Relaxed structures: Mn2RuC6N6

In Mn2RuC6N6, every N atom was replaced by P or As. Each began in the structure of Mn2RuC6N6, and the atoms and the lattice relaxed within its symmetry.

Mn2RuC6N6 (P-31m), spin-polarized, not the ground state, relaxed in r2SCAN (our DFT code):
{"group": "P-31m", "cell": {"a": 6.042, "c": 6.718}, "sites": [["C", "6k", 0, 0.2575, 0.3132], ["Mn", "2c", "1/3", "2/3", 0], ["N", "6k", 0, 0.3893, 0.1847], ["Ru", "1b", 0, 0, 0.5]]}

Mn2RuC6N6 (P-31m), spin-polarized, not the ground state, relaxed in PBEsol (our DFT code):
{"group": "P-31m", "cell": {"a": 5.946, "c": 6.733}, "sites": [["C", "6k", 0, 0.2573, 0.3126], ["Mn", "2c", "1/3", "2/3", 0], ["N", "6k", 0, 0.3897, 0.1814], ["Ru", "1b", 0, 0, 0.5]]}

Mn2RuC6N6 (P-31m), spin-polarized, not the ground state, relaxed in N12 (VASP):
{"group": "P-31m", "cell": {"a": 5.947, "c": 6.713}, "sites": [["C", "6k", 0, 0.2567, 0.3116], ["Mn", "2c", "1/3", "2/3", 0], ["N", "6k", 0, 0.3866, 0.1812], ["Ru", "1b", 0, 0, 0.5]]}

Mn2RuC6N6 (P-31m), spin-polarized, not the ground state, relaxed in HSE06 (our DFT code):
{"group": "P-31m", "cell": {"a": 6.128, "c": 6.666}, "sites": [["C", "6k", 0, 0.2546, 0.3128], ["Mn", "2c", "1/3", "2/3", 0], ["N", "6k", 0, 0.3871, 0.1866], ["Ru", "1b", 0, 0, 0.5]]}

Mn2RuC6P6 (P-31m), spin-polarized, not the ground state, relaxed in r2SCAN (our DFT code) (doubtful: two programs disagree under PBEsol):
{"group": "P-31m", "cell": {"a": 7.192, "c": 6.771}, "sites": [["C", "6k", 0, 0.2263, 0.3306], ["Mn", "2c", "1/3", "2/3", 0], ["P", "6k", 0, 0.4235, 0.2202], ["Ru", "1b", 0, 0, 0.5]]}

Mn2RuC6P6 (P-31m), spin-polarized, not the ground state, relaxed in PBEsol (our DFT code) (doubtful: two programs disagree under PBEsol):
{"group": "P-31m", "cell": {"a": 6.941, "c": 6.658}, "sites": [["C", "6k", 0, 0.2333, 0.329], ["Mn", "2c", "1/3", "2/3", 0], ["P", "6k", 0, 0.4409, 0.2183], ["Ru", "1b", 0, 0, 0.5]]}

Mn2RuC6P6 (P-31m), spin-polarized, not the ground state, relaxed in HSE06 (our DFT code):
{"group": "P-31m", "cell": {"a": 7.312, "c": 6.74}, "sites": [["C", "6k", 0, 0.2231, 0.3316], ["Mn", "2c", "1/3", "2/3", 0], ["P", "6k", 0, 0.4176, 0.2241], ["Ru", "1b", 0, 0, 0.5]]}

Mn2RuC6As6 (P-31m), spin-polarized, relaxed in N12 (VASP):
{"group": "P-31m", "cell": {"a": 7.175, "c": 6.885}, "sites": [["As", "6k", 0, 0.4397, 0.2208], ["C", "6k", 0, 0.225, 0.3335], ["Mn", "2c", "1/3", "2/3", 0], ["Ru", "1b", 0, 0, 0.5]]}

Mn2RuC6As6 (P-31m), spin-polarized, relaxed in HSE06 (our DFT code):
{"group": "P-31m", "cell": {"a": 7.547, "c": 6.893}, "sites": [["As", "6k", 0, 0.4212, 0.2303], ["C", "6k", 0, 0.2161, 0.3355], ["Mn", "2c", "1/3", "2/3", 0], ["Ru", "1b", 0, 0, 0.5]]}
